Rb6Ir3CoO12 (R-3)

The starting structure is that of K3Ir2O6 (R-3), with the Ir on one of its sites replaced by Co, and K replaced by Rb.

VASP relaxed the atoms and the lattice in PBE+U, with PBE PAW potentials (O, Co, Rb_sv, Ir), a 520 eV cutoff, Gaussian smearing of 0.05 eV, U = 3.32 eV on Co d and 3×3×3 k-points along the computed cell's own vectors. r2SCAN was run once at that geometry, with no U, from the same starting spins. The spins are collinear and spin–orbit coupling is left out, so no moment has an orbital part. An atom's moment is the part within a sphere round it, so the atoms' moments needn't add up to the cell's. In a test, a search of spin orders like the one below ended with antiparallel spins for three in four known antiferromagnets, and with parallel ones for seven in eight ferromagnets.

Computing times, on virtual CPUs of a shared Intel Xeon server
Method | k-points | Work | Runs | Total CPU time
PBE+U (VASP) | 3×3×3 | 1 cell of 22 atoms, relaxed | 14 | 4.1 h
r2SCAN (VASP) | 3×3×3 | 1 cell of 22 atoms, fixed geometry | 1 | 30 min
A total includes any relaxation, mostly from another method's geometry, and further runs for band edges, spin states, other properties or references, whose cells and meshes can differ.

The PBE+U formation energy is against the pure elements, each relaxed by the same method but with no U on Co. It includes the fitted corrections of Wang et al. (2021) that the Materials Project uses: −0.687 eV for each O and −1.638 eV for each Co. In a test on known compounds, such values lay typically 0.05 eV per atom from measured enthalpies, and over 0.18 in one case of ten. It doesn't show whether the crystal is stable against other compounds.

The crystal is trigonal (R-3). Its 22-atom cell in JSON:
{"lattice_angstrom": [[5.7109, 3.2972, 3.4956], [-5.7109, 3.2972, 3.4956], [0.0, -6.5944, 3.4956]], "species": ["O", "O", "O", "O", "O", "O", "O", "O", "O", "O", "O", "O", "Co", "Rb", "Rb", "Rb", "Rb", "Rb", "Rb", "Ir", "Ir", "Ir"], "fractional": [[0.2684, 0.1017, 0.0009], [0.0009, 0.2684, 0.1017], [0.1017, 0.0009, 0.2684], [0.7316, 0.8983, 0.9991], [0.9991, 0.7316, 0.8983], [0.8983, 0.9991, 0.7316], [0.4059, 0.4875, 0.2366], [0.2366, 0.4059, 0.4875], [0.4875, 0.2366, 0.4059], [0.5941, 0.5125, 0.7634], [0.7634, 0.5941, 0.5125], [0.5125, 0.7634, 0.5941], [0.5, 0.5, 0.5], [0.2157, 0.441, 0.8606], [0.8606, 0.2157, 0.441], [0.441, 0.8606, 0.2157], [0.7843, 0.559, 0.1394], [0.1394, 0.7843, 0.559], [0.559, 0.1394, 0.7843], [0.0, 0.0, 0.0], [0.2511, 0.2511, 0.2511], [0.7489, 0.7489, 0.7489]]}

Spin moments in μB, in the same order of atoms:
PBE+U: 0.10 0.10 0.10 −0.10 −0.10 −0.10 0.11 0.11 0.11 −0.11 −0.11 −0.11 0.00 0.00 0.00 0.00 0.00 0.00 0.00 0.00 0.87 −0.87
r2SCAN: 0.13 0.13 0.13 −0.13 −0.13 −0.13 0.13 0.13 0.13 −0.13 −0.13 −0.13 0.00 0.00 0.00 0.00 0.00 0.00 0.00 0.01 1.07 −1.07

Net spin moment of the 22-atom cell: PBE+U gives 0.00 μB, r2SCAN gives 0.00 μB
Formation energy: PBE+U gives −1.507 eV/atom
Volume: PBE+U gives 17.95 Å³ per atom

In PBE+U the state given has antiparallel spins that cancel, and a gap at the computed k-points. Its spins started with sizes of 1 μB on some of the Ir. The crystal was first relaxed from a start with parallel spins, and one other pattern of signs was then tried at that geometry. That lay 47 meV per atom of Ir below the first state, so it was relaxed in its turn and is the one given. The first had parallel spins, with a net moment of 2.73 μB for this cell. An order that wasn't tried may lie lower. The same was done from high starting moments on Co, which ended 16 meV per atom higher, with up to 2.6 μB on Co. The relaxation kept the symmetry of the atoms and their starting spins. Any distortions of under 0.02 Å were then averaged out.